Relaxed structures: BaCaZr2O6

Films of BaCaZr2O6 with (100) faces were cut to different thicknesses. Each has the bulk's composition, and bare surfaces. Indices refer to the conventional cell of the ordered crystal (Imm2). The in-plane lattice was held at the bulk's, and all atoms relaxed.

The (100) surface of BaCaZr2O6 (Imm2), 5.9 Å film, relaxed in PBE (Quantum ESPRESSO):
20
Lattice="8.2204 0 0 0 5.85 0 0 0 18.7166" pbc="T T F"
O 1.747 4.681 7.006
O 6.474 4.681 7.006
Ba 4.11 5.771 7.09
Ca 0 0.134 7.846
O 0 2.413 7.842
O 4.11 3.192 8.011
Zr 1.952 3.139 8.175
Zr 6.268 3.139 8.175
O 2.295 1.051 8.767
O 5.925 1.051 8.767
O 1.815 3.976 9.949
O 6.405 3.976 9.949
Zr 2.158 0.214 10.542
Zr 6.062 0.214 10.542
O 0 0.267 10.705
Ca 4.11 3.059 10.871
O 4.11 5.338 10.875
Ba 0 2.846 11.627
O 2.364 1.756 11.711
O 5.857 1.756 11.711

The (100) surface of BaCaZr2O6 (Imm2), 8.9 Å film, relaxed in PBE (Quantum ESPRESSO):
30
Lattice="8.2204 0 0 0 5.85 0 0 0 21.6752" pbc="T T F"
O 1.792 4.858 6.983
O 6.429 4.858 6.983
O 4.11 2.703 7.424
O 0 2.596 7.663
Ba 4.11 0.059 7.805
Zr 2.046 3.158 7.833
Zr 6.174 3.158 7.833
Ca 0 0.242 7.909
O 1.862 1.237 9.227
O 6.358 1.237 9.227
O 2.445 4.083 9.535
O 5.775 4.083 9.535
O 4.11 0.449 10.838
Ba 0 2.762 10.838
Ca 4.11 2.916 10.838
O 0 5.437 10.838
Zr 2.084 5.82 10.838
Zr 6.136 5.82 10.838
O 2.445 4.083 12.14
O 5.775 4.083 12.14
O 1.862 1.237 12.448
O 6.358 1.237 12.448
Ca 0 0.242 13.766
Zr 2.046 3.158 13.842
Zr 6.174 3.158 13.842
Ba 4.11 0.059 13.871
O 0 2.596 14.012
O 4.11 2.703 14.251
O 1.792 4.858 14.693
O 6.429 4.858 14.693

The (100) surface of BaCaZr2O6 (Imm2), 11.8 Å film, relaxed in PBE (Quantum ESPRESSO):
40
Lattice="8.2204 0 0 0 5.85 0 0 0 24.6338" pbc="T T F"
O 1.751 4.796 7.036
O 6.469 4.796 7.036
Ba 4.11 0.09 7.297
O 4.11 2.884 7.467
O 0 2.492 7.862
Ca 0 0.172 8.021
Zr 2.04 3.126 7.971
Zr 6.181 3.126 7.971
O 2.256 1.128 9.043
O 5.965 1.128 9.043
O 2.183 3.985 9.736
O 6.038 3.985 9.736
O 0 0.075 10.593
Zr 2.123 0.079 10.765
Zr 6.097 0.079 10.765
Ca 4.11 3.045 10.912
Ba 0 3.003 10.972
O 4.11 5.387 11.07
O 2.378 1.712 12.003
O 5.842 1.712 12.003
O 1.732 4.637 12.631
O 6.488 4.637 12.631
O 0 2.462 13.564
Ca 0 0.12 13.722
Ba 4.11 0.078 13.662
Zr 1.987 3.004 13.869
Zr 6.233 3.004 13.869
O 4.11 3 14.04
O 1.927 1.06 14.898
O 6.293 1.06 14.898
O 1.855 4.053 15.591
O 6.366 4.053 15.591
Ca 4.11 3.097 16.613
Zr 2.07 0.201 16.663
Zr 6.15 0.201 16.663
O 4.11 5.417 16.772
O 0 5.809 17.167
Ba 0 3.015 17.337
O 2.359 1.871 17.598
O 5.862 1.871 17.598
